Relaxed structures: Ge5C3

The amount of As in Ge5C3 was varied, by putting it in place of one C atom (site 2 of 3) in cells of 24 and 16 atoms. In each cell the atoms and the lattice relaxed.

As substituting for C (site 2 of 3) in Ge5C3 (Cm), 11.1% As, relaxed in PBEsol (GPAW):
24
Lattice="-0.9527 3.5508 6.4951 -5.46 -5.0781 -0.1851 5.5675 -5.1895 -0.0142" pbc="T T T"
Ge 0.174 -7.138 0.039
Ge 0.277 -2.975 0.111
Ge -5.021 -5.028 0.256
As 0.425 -5.084 1.402
C 0.469 -8.536 1.557
C 0.398 -1.631 1.725
Ge 2.802 -5.133 1.757
Ge -3.057 -3.323 1.827
Ge 2.447 -1.674 1.962
C -2.258 -5.053 2.71
C 3.433 -3.423 2.687
C -2.112 -1.665 2.664
C -0.598 -1.71 2.843
C 4.952 -3.433 2.884
C -0.784 -5.079 3.024
Ge -0.091 -6.845 3.989
Ge -0.11 -3.383 4.011
Ge -0.27 0.013 4.065
Ge -3.386 -5.042 4.346
Ge 2.295 -3.394 4.349
Ge -3.217 -1.515 4.344
Ge -3.141 -3.292 5.99
Ge 2.763 -1.683 6.018
Ge -3.034 0.168 6.113

As substituting for C (site 2 of 3) in Ge5C3 (Cm), 16.7% As, relaxed in PBEsol (GPAW):
16
Lattice="-5.5641 1.7591 -0.0487 -0.023 6.9647 0.0585 0.961 -3.5372 -6.4957" pbc="T T T"
Ge -4.277 2.047 -6.32
Ge -4.461 4.894 -6.295
As -4.238 -0.023 -4.981
C -4.248 3.477 -4.727
Ge -1.86 -0.033 -4.627
Ge -2.181 3.481 -4.498
C -1.207 1.696 -3.736
C 0.316 1.719 -3.577
C -1.349 5.217 -3.585
C 0.118 5.173 -3.259
Ge -4.741 1.732 -2.397
Ge -4.902 5.158 -2.382
Ge -2.288 1.7 -2.02
Ge -2.548 5.254 -1.986
Ge -2.019 3.511 -0.431
Ge -2.242 6.926 -0.273
